Relaxed structures: BaSrTe2

In BaSrTe2, every Sr atom was replaced by Ca or Pb. Each began in the structure of BaSrTe2, and the atoms and the lattice relaxed within its symmetry.

BaSrTe2 (R3m), relaxed in LDA (GPAW):
{"group": "R3m", "cell": {"a": 4.639, "c": 24.326}, "sites": [["Ba", "3a", 0, 0, 0], ["Sr", "3a", 0, 0, 0.1692], ["Te", "3a", 0, 0, 0.5797], ["Te", "3a", 0, 0, 0.7564]]}

BaCaTe2 (R3m), relaxed in LDA (GPAW):
{"group": "R3m", "cell": {"a": 4.533, "c": 23.667}, "sites": [["Ba", "3a", 0, 0, 0], ["Ca", "3a", 0, 0, 0.8307], ["Te", "3a", 0, 0, 0.2394], ["Te", "3a", 0, 0, 0.4246]]}

BaPbTe2 (R3m), relaxed in LDA (GPAW):
{"group": "R3m", "cell": {"a": 4.599, "c": 23.874}, "sites": [["Ba", "3a", 0, 0, 0.0005], ["Pb", "3a", 0, 0, 0.1688], ["Te", "3a", 0, 0, 0.5778], ["Te", "3a", 0, 0, 0.7583]]}

BaCaTe2 (R3m), held on the lattice of BaSrTe2, relaxed in r2SCAN (VASP):
{"group": "R3m", "cell": {"a": 4.766, "c": 24.954}, "sites": [["Ba", "3a", 0, 0, 0], ["Ca", "3a", 0, 0, 0.1692], ["Te", "3a", 0, 0, 0.5762], ["Te", "3a", 0, 0, 0.7599]]}

BaCaTe2 (R3m), held on the lattice of BaSrTe2, relaxed in PBEsol (Quantum ESPRESSO):
{"group": "R3m", "cell": {"a": 4.689, "c": 24.571}, "sites": [["Ba", "3a", 0, 0, 0], ["Ca", "3a", 0, 0, 0.8308], ["Te", "3a", 0, 0, 0.24], ["Te", "3a", 0, 0, 0.4239]]}

BaCaTe2 (R3m), held on the lattice of BaSrTe2, relaxed in LDA (GPAW):
{"group": "R3m", "cell": {"a": 4.64, "c": 24.328}, "sites": [["Ba", "3a", 0, 0, 0], ["Ca", "3a", 0, 0, 0.1693], ["Te", "3a", 0, 0, 0.5758], ["Te", "3a", 0, 0, 0.7602]]}
